Ru3WO8 (R-3)

Ru3WO8 was built from Ru3IrO8 (R-3; itself made from RuO2 by substitution) by replacing Ir by W.

The geometry is from PBEsol (GPAW, 800 eV cutoff) under symmetry constraints. Values from the machine-learned potential PET-OMAD-S follow a separate relaxation.

Computing times, on virtual CPUs of a shared server
Method | k-points | One run
PBEsol (GPAW) | 6×6×6 | 1.8 min on 4 CPUs
r2SCAN (VASP) | 6×6×6 | not given
PET-OMAD-S | n/a | under 1 s on 1 CPU
One run is the wall time to compute the 12-atom cell from scratch, at fixed geometry with those k-points, plus any analysis of its bands, orbitals and charges, which differs between methods.

The density of states is a broadened average over interpolated bands, and can be 20% or more from the value at the Fermi level itself.

The crystal is trigonal (R-3). Its primitive cell in POSCAR format:
Ru3WO8
1.0
3.4109 1.9693 2.8407
-3.4109 1.9693 2.8407
0 -3.9386 2.8407
O Ru W
8 3 1
Direct
0.8493 0.8493 0.8493
0.6456 0.3481 0.155
0.3481 0.155 0.6456
0.155 0.6456 0.3481
0.845 0.3544 0.6519
0.6519 0.845 0.3544
0.3544 0.6519 0.845
0.1507 0.1507 0.1507
0 0 0.5
0 0.5 0
0.5 0 0
0.5 0.5 0.5

At 0 K, local-orbital PBE in the program SIESTA finds no imaginary vibration at the zone centre.

Property | Method and value
Formation energy (eV/atom) | PBEsol gives −1.279
Volume per atom (Å³) | PBEsol gives 9.54, PET-OMAD-S gives 9.57
Bulk modulus (GPa) | PET-OMAD-S gives 286
Density of states within 0.4 eV of E_F (states/eV per atom) | PBEsol gives 0.62
Shear modulus (GPa) | PET-OMAD-S gives 143
Debye temperature from elasticity (K) | PET-OMAD-S gives 628
Highest phonon at Γ (cm⁻¹) | PET-OMAD-S gives 712

It has no band gap in PBEsol, and the states at the Fermi level are mainly Ru d. The tight-binding model GFN1-xTB has no result, as it failed a test of convergence.